Relaxed structures: B4NP3

One point defect at a time was put into B4NP3: P vacancy (site 2 of 2); B interstitial; Li interstitial. The perfect cell has 32 atoms. Its lattice was held, and the atoms relaxed.

A neutral P vacancy (site 2 of 2) in B4NP3 (Pmm2), 32-atom cell, spin-polarized, relaxed in PBE (Quantum ESPRESSO):
{"group": "Fmm2", "cell": {"a": 12.293, "b": 12.33, "c": 8.639}, "sites": [["B", "8c", 0, 0.1407, 0.4883], ["B", "8c", 0, 0.1604, 0.9966], ["B", "8d", 0.1189, 0, 0.7408], ["B", "8d", 0.126, 0, 0.2367], ["B", "16e", 0.1247, 0.2492, 0.2765], ["B", "16e", 0.2489, 0.1427, 0.489], ["N", "8b", 0.25, 0.25, 0.3823], ["N", "8c", 0, 0.2463, 0.3791], ["P", "4a", 0, 0, 0.371], ["P", "8d", 0.2449, 0, 0.8728], ["P", "16e", 0.1224, 0.1314, 0.6288], ["P", "16e", 0.1251, 0.1327, 0.1215]]}

A neutral B interstitial in B4NP3 (Pmm2), 32-atom cell, spin-polarized, relaxed in PBE (Quantum ESPRESSO):
33
Lattice="-6.1467 0 -4.3196 6.1467 0 -4.3196 0 -6.1649 -4.3196" pbc="T T T"
B 1.495 -4.89 -9.763
B -1.52 -4.988 -9.74
P -3.12 -4.761 -8.63
P 0.03 -4.846 -8.537
P 3.025 -4.745 -8.528
P 0.082 -1.601 -8.543
B -3.08 -3.13 -7.623
B 0.032 -3.209 -7.548
B 3.088 -3.139 -7.543
B -3.357 -6.134 -7.268
B -0.042 -0.101 -7.28
N -2.138 -5.804 -6.465
P -4.602 -3.179 -6.472
P -1.547 -3.064 -6.453
P 4.663 -3.278 -6.445
P 1.556 -3.167 -6.433
N -1.507 -0.093 -6.382
N 1.405 -0.048 -6.402
B 1.56 -4.941 -5.503
B -1.706 -4.74 -5.458
B 1.558 -1.402 -5.489
B -4.53 -1.44 -5.443
B -1.502 -1.36 -5.414
B 4.728 -1.705 -5.346
P -0.036 -4.866 -4.371
P 0.083 -1.559 -4.28
P 3.122 -1.52 -4.318
P -3.049 -1.497 -4.209
B 0.018 -3.229 -3.334
B 0.391 -0.152 -2.968
B 3.176 -0.087 -2.953
B -0.994 -0.446 -2.085
N 1.748 -0.124 -2.084

A neutral Li interstitial in B4NP3 (Pmm2), 32-atom cell, spin-polarized, relaxed in PBE (Quantum ESPRESSO):
{"group": "Fmm2", "cell": {"a": 12.293, "b": 12.33, "c": 8.639}, "sites": [["B", "8c", 0, 0.1439, 0.7397], ["B", "8c", 0, 0.1457, 0.2371], ["B", "8d", 0.1269, 0, 0.985], ["B", "8d", 0.1288, 0, 0.4938], ["B", "16e", 0.1256, 0.2491, 0.0283], ["B", "16e", 0.2496, 0.1439, 0.7377], ["Li", "4a", 0, 0, 0.3592], ["N", "8b", 0.25, 0.25, 0.1303], ["N", "8c", 0, 0.2497, 0.631], ["P", "4a", 0, 0, 0.1098], ["P", "4a", 0, 0, 0.6281], ["P", "8d", 0.2478, 0, 0.1252], ["P", "16e", 0.1254, 0.1336, 0.8745], ["P", "16e", 0.1277, 0.1354, 0.3764]]}
